Relaxed structures: Bi

The crystal structure of Bi was changed from C2/m to bcc, fcc or hcp. The composition was held, and the atoms and the lattice relaxed within each structure's symmetry.

Bi (Fm-3m), unstable to distortion according to a learned potential, relaxed in PBEsol (ABINIT):
{"group": "Fm-3m", "cell": {"a": 4.94}, "sites": [["Bi", "4a", 0, 0, 0]]}
